Pd3PtTe2Se2S4 (P1)

This crystal was built from Pd2TeSeS2 (P21; itself made from PdSeS by substitution) by replacing 25% of the Pd by Pt in an ordered pattern.

Method
We optimised the atoms and lattice with plane-wave PBEsol. For comparison we relaxed it with the machine-learned potential MACE-MPA-0.

Computing times, on virtual CPUs of a shared Intel Xeon (Granite Rapids) server
Method | k-points | One run
PBEsol | 6×4×6 | 5.7 min on 2 CPUs
MACE-MPA-0 | n/a | under 1 s on 1 CPU
One run is the wall time to compute the 12-atom cell from scratch, at fixed geometry with those k-points, plus any analysis of its bands, orbitals and charges, which differs between methods.

Spin-orbit coupling is left out of the properties listed below, though the crystal holds Pt and Te. The formation energy's elemental references include the S8 molecule. In PBEsol, the conduction edge lies off the points of symmetry and was only roughly located, which at times puts the electron mass 10% or more off. In PBEsol, the valence edge lies off the points of symmetry and was only roughly located, which at times puts the hole mass 10% or more off.

Structure
The crystal is triclinic (P1). Its primitive cell in extended XYZ format, in Å:
12
Lattice="5.6242 0.0314 0.0046 0.05 8.0514 -0.0675 0.0049 -0.0439 5.7985" pbc="T T T"
S 1.486 7.334 1.206
S 4.265 0.54 2.77
S 1.394 4.556 3.011
S 4.205 3.305 4.49
Se 3.055 7.316 4.101
Se 2.668 3.302 1.575
Pt 2.071 3.964 5.127
Pd 4.866 4.004 2.364
Pd 0.844 8.003 3.342
Pd 3.629 8.023 0.569
Te 0.219 0.917 5.709
Te 5.424 5.021 0.082

Stability
At 0 K, MACE-MPA-0 finds no imaginary vibration in a supercell of 48 atoms.

Properties
Property | PBEsol | MACE-MPA-0
Band gap (eV) | 0.78 | n/a
Formation energy (eV/atom) | −0.290 | −0.261
Volume per atom (Å³) | 21.88 | 25.38
Bulk modulus (GPa) | n/a | 24
Harmonic-mean electron mass (m_e) | 0.500 | n/a
Harmonic-mean hole mass (m_e) | 0.68 | n/a

In PBEsol the gap is indirect.